Relaxed structures: SiC

One point defect at a time was put into SiC: C vacancy (site 2 of 3); Si-on-C antisite (site 3 of 3); Si vacancy (site 3 of 3). The perfect cell has 30 atoms. Its lattice was held, and the atoms relaxed.

SiC (Imm2), relaxed in r2SCAN (VASP):
{"group": "Imm2", "cell": {"a": 2.933, "b": 3.101, "c": 14.063}, "sites": [["C", "2a", 0, 0, 0.3507], ["C", "2b", 0, 0.5, 0.5721], ["C", "2b", 0, 0.5, 0.915], ["Si", "2a", 0, 0, 0.6467], ["Si", "2a", 0, 0, 0.9926], ["Si", "2b", 0, 0.5, 0.2729]]}

SiC (Imm2), relaxed in PBEsol (VASP):
{"group": "Imm2", "cell": {"a": 2.885, "b": 3.125, "c": 14.085}, "sites": [["C", "2a", 0, 0, 0.352], ["C", "2b", 0, 0.5, 0.5727], ["C", "2b", 0, 0.5, 0.9141], ["Si", "2a", 0, 0, 0.6452], ["Si", "2a", 0, 0, 0.9916], ["Si", "2b", 0, 0.5, 0.2744]]}

A neutral C vacancy (site 2 of 3) in SiC (Imm2), 30-atom cell, relaxed in r2SCAN (VASP):
29
Lattice="5.8654 -3.1006 0 -2.9327 -6.2011 0 4.3991 1.5503 -7.0317" pbc="T T T"
Si 10.18 -1.559 -6.983
Si 4.483 -1.541 -6.983
Si 7.332 -1.55 -6.87
Si 7.34 -4.74 -6.793
Si 4.391 -4.562 -6.793
C 4.399 0 -5.902
C 4.29 -6.172 -5.764
C 7.441 -3.13 -5.764
C 7.078 -6.338 -5.749
C 4.653 -2.964 -5.749
C 2.836 -6.038 -4.99
C 3.03 -0.163 -4.99
C 5.691 -6.246 -4.864
C 6.04 -3.056 -4.864
Si 2.412 -4.135 -4.365
Si 3.453 -2.066 -4.365
Si 0.111 -4.8 -3.77
Si 5.754 -1.401 -3.77
Si 5.865 -4.651 -3.732
Si 4.144 -4.684 -2.073
Si 1.721 -1.517 -2.073
Si 4.399 -7.751 -2.044
Si 1.703 -4.727 -1.999
Si 4.163 -1.475 -1.999
C 1.524 -3.099 -1.055
C 4.341 -3.102 -1.055
C -1.472 -6.16 -0.951
C 4.405 -6.243 -0.951
C 1.466 -6.201 -0.847

A neutral C vacancy (site 2 of 3) in SiC (Imm2), 30-atom cell, relaxed in PBEsol (VASP):
29
Lattice="5.7695 -3.1252 0 -2.8847 -6.2503 0 4.3271 1.5625 -7.0426" pbc="T T T"
Si 4.404 -1.555 -6.975
Si 10.02 -1.57 -6.975
Si 7.212 -1.563 -6.88
Si 7.223 -4.773 -6.796
Si 4.317 -4.603 -6.796
C 4.327 0 -5.89
C 4.225 -6.226 -5.766
C 7.314 -3.15 -5.766
C 6.966 -6.38 -5.745
C 4.573 -2.996 -5.745
C 2.795 -6.117 -5.006
C 2.975 -0.133 -5.006
C 5.598 -6.28 -4.886
C 5.941 -3.096 -4.886
Si 2.444 -4.212 -4.349
Si 3.326 -2.039 -4.349
Si 0.099 -4.82 -3.806
Si 5.77 -4.688 -3.763
Si 5.67 -1.43 -3.806
Si 4.084 -4.724 -2.078
Si 1.686 -1.526 -2.078
Si 4.327 -7.813 -2.027
Si 1.676 -4.756 -1.991
Si 4.094 -1.495 -1.991
C 1.491 -3.117 -1.07
C 4.278 -3.134 -1.07
C 4.331 -6.288 -0.959
C -1.446 -6.212 -0.959
C 1.442 -6.25 -0.871

A neutral Si-on-C antisite (site 3 of 3) in SiC (Imm2), 30-atom cell, relaxed in r2SCAN (VASP):
30
Lattice="5.8654 -3.1006 0 -2.9327 -6.2011 0 4.3991 1.5503 -7.0317" pbc="T T T"
Si 7.361 -4.55 -6.959
Si 4.37 1.449 -6.959
Si 4.399 -4.651 -6.9
Si 4.42 -1.606 -6.942
Si 7.311 -1.495 -6.942
C 4.152 -6.177 -5.816
C 4.646 -3.125 -5.816
C 7.408 -3.009 -5.843
C 4.323 -0.091 -5.843
Si 1.466 -3.101 -5.396
C 2.753 -6.205 -4.972
C 6.045 -3.096 -4.972
C 2.933 0 -4.97
C 5.357 -6.194 -4.851
C 3.441 -3.108 -4.851
Si 5.946 -4.694 -3.905
Si 0.02 -4.61 -3.903
Si 2.852 -4.608 -3.905
Si 2.913 -1.591 -3.903
Si 5.865 -1.55 -3.859
Si 4.392 -7.774 -2.069
Si 1.447 -4.672 -2.064
Si 4.399 -4.651 -2.114
Si 1.486 -1.529 -2.064
Si 4.406 -1.527 -2.069
C 4.428 -6.207 -1.056
C 1.466 -3.101 -1.057
C 4.37 -3.095 -1.056
C -1.464 -6.194 -1
C 1.464 -6.209 -1

A neutral Si-on-C antisite (site 3 of 3) in SiC (Imm2), 30-atom cell, relaxed in PBEsol (VASP):
30
Lattice="5.7695 -3.1252 0 -2.8847 -6.2503 0 4.3271 1.5625 -7.0426" pbc="T T T"
Si 7.246 -4.577 -6.967
Si 4.293 1.451 -6.967
Si 4.327 -4.688 -6.901
Si 4.346 -1.618 -6.947
Si 7.193 -1.507 -6.947
C 4.067 -6.229 -5.819
C 4.587 -3.147 -5.819
C 7.297 -3.032 -5.841
C 4.242 -0.094 -5.841
Si 1.442 -3.125 -5.417
C 2.695 -6.253 -4.995
C 5.96 -3.122 -4.995
C 2.885 0 -4.987
C 5.259 -6.244 -4.859
C 3.395 -3.131 -4.859
Si 0.017 -4.65 -3.914
Si 5.853 -4.729 -3.922
Si 2.802 -4.647 -3.922
Si 2.868 -1.6 -3.914
Si 5.77 -1.563 -3.883
Si 4.309 -7.837 -2.054
Si 4.327 -4.688 -2.107
Si 4.345 -1.539 -2.054
Si 1.422 -4.709 -2.049
Si 1.463 -1.541 -2.049
C 4.359 -6.254 -1.07
C 1.442 -3.125 -1.065
C 4.295 -3.122 -1.07
C 1.439 -6.259 -1.005
C -1.439 -6.242 -1.005

A neutral Si vacancy (site 3 of 3) in SiC (Imm2), 30-atom cell, relaxed in r2SCAN (VASP):
29
Lattice="5.8654 -3.1006 0 -2.9327 -6.2011 0 4.3991 1.5503 -7.0317" pbc="T T T"
Si 1.468 -4.661 -6.908
Si 7.344 -4.673 -6.868
Si 4.397 -4.64 -6.908
Si 4.399 -1.55 -6.94
Si 7.319 -1.528 -6.868
C 4.385 -6.187 -5.809
C 7.345 -6.215 -5.809
C 4.374 -3.1 -5.839
C 7.332 -3.101 -5.771
C 4.424 -0.001 -5.839
C 2.925 -6.375 -5.063
C 2.94 -2.926 -5.063
C 5.865 -6.201 -4.896
C 5.819 -3.162 -4.883
C 2.979 0.061 -4.883
Si 3.007 -1.556 -3.915
Si 5.791 -1.544 -3.915
Si 5.707 -4.686 -3.79
Si 0.158 -4.616 -3.79
Si 4.373 -7.743 -2.085
Si 4.104 -4.667 -2.108
Si 1.762 -4.635 -2.108
Si 1.492 -1.558 -2.085
Si 4.399 -1.55 -1.989
C -1.466 -6.201 -1.034
C 1.473 -6.182 -1.002
C 4.379 -6.213 -1.016
C 1.486 -3.089 -1.016
C 4.392 -3.12 -1.002

A neutral Si vacancy (site 3 of 3) in SiC (Imm2), 30-atom cell, relaxed in PBEsol (VASP):
29
Lattice="5.7695 -3.1252 0 -2.8847 -6.2503 0 4.3271 1.5625 -7.0426" pbc="T T T"
Si 1.437 -4.701 -6.91
Si 4.333 -4.675 -6.91
Si 7.23 -4.708 -6.865
Si 4.327 -1.563 -6.933
Si 7.194 -1.542 -6.865
C 7.208 -6.269 -5.81
C 4.331 -6.232 -5.81
C 4.325 -3.129 -5.836
C 7.212 -3.125 -5.756
C 4.329 0.004 -5.836
C 2.878 -6.472 -5.114
C 2.891 -2.904 -5.114
C 5.77 -6.25 -4.92
C 5.736 -3.199 -4.902
C 2.918 0.074 -4.902
Si 2.987 -1.553 -3.937
Si 5.667 -1.573 -3.937
Si 5.636 -4.729 -3.803
Si 0.134 -4.647 -3.803
Si 4.27 -7.809 -2.072
Si 1.719 -4.664 -2.107
Si 4.051 -4.711 -2.107
Si 1.5 -1.567 -2.072
Si 4.327 -1.563 -1.961
C -1.442 -6.25 -1.033
C 4.31 -6.267 -1.025
C 1.453 -6.218 -1.012
C 4.317 -3.158 -1.012
C 1.46 -3.109 -1.025
